Crystal record: LaCr12C6 (R-3m)

The starting structure is that of LaFe12B6 (R-3m), with Fe replaced by Cr, and B replaced by C.

Method
VASP relaxed the atoms and the lattice in PBE, with PBE PAW potentials (C, Cr_pv, La), a 520 eV cutoff, Gaussian smearing of 0.1 eV and 5×5×5 k-points along the computed cell's own vectors. The spins are collinear and spin–orbit coupling is left out, so no moment has an orbital part. An atom's moment is the part within a sphere round it, so the atoms' moments needn't add up to the cell's.

Computing times, on virtual CPUs of a shared server
Method | k-points | Work | Runs | Total CPU time
PBE (VASP) | 5×5×5 | 1 cell of 19 atoms, relaxed | 5 | 4.2 h
A total includes any relaxation, mostly from another method's geometry, and further runs for band edges, spin states, other properties or references, whose cells and meshes can differ.

The PBE formation energy is against the pure elements, each relaxed by the same method, and has no fitted corrections. In a test on known compounds, such values lay typically 0.05 eV per atom from measured enthalpies, and over 0.18 in one case of ten. It doesn't show whether the crystal is stable against other compounds.

Structure
The crystal is trigonal (R-3m). Its 19-atom cell in extended XYZ format, in Å:
19
Lattice="4.7427 2.7382 2.5633 -4.7427 2.7382 2.5633 0 -5.4764 2.5633" pbc="T T T"
C -2.131 -1.23 4.798
C 0 2.46 4.798
C 2.131 -1.23 4.798
C 2.131 1.23 2.892
C 0 -2.46 2.892
C -2.131 1.23 2.892
Cr 3.491 0 3.845
Cr -1.746 -3.024 3.845
Cr -1.746 3.024 3.845
Cr 1.746 3.024 3.845
Cr 1.746 -3.024 3.845
Cr -3.491 0 3.845
Cr 1.27 0.733 4.807
Cr 0 -1.466 4.807
Cr -1.27 0.733 4.807
Cr -1.27 -0.733 2.883
Cr 0 1.466 2.883
Cr 1.27 -0.733 2.883
La 0 0 0

Spin moments in μB, in the same order of atoms:
PBE: 0.00 0.00 0.00 0.00 0.00 0.00 0.00 0.00 0.00 0.00 0.00 0.00 0.00 0.00 0.00 0.00 0.00 0.00 0.00

Results
Net spin moment of the 19-atom cell: PBE gives 0.00 μB
Formation energy: PBE gives −0.016 eV/atom
Volume: PBE gives 10.51 Å³ per atom

In PBE the state given has no atom with a moment of 0.1 μB or more, and no gap or one of under 0.1 eV. Its spins started with sizes of 3 μB on Cr. The crystal was first relaxed from a start with parallel spins, and two other patterns of signs were then tried at that geometry. Both ended with much the same moments as the first. An order that wasn't tried may lie lower. The relaxation kept the symmetry of the atoms and their starting spins. Any distortions of under 0.02 Å were then averaged out.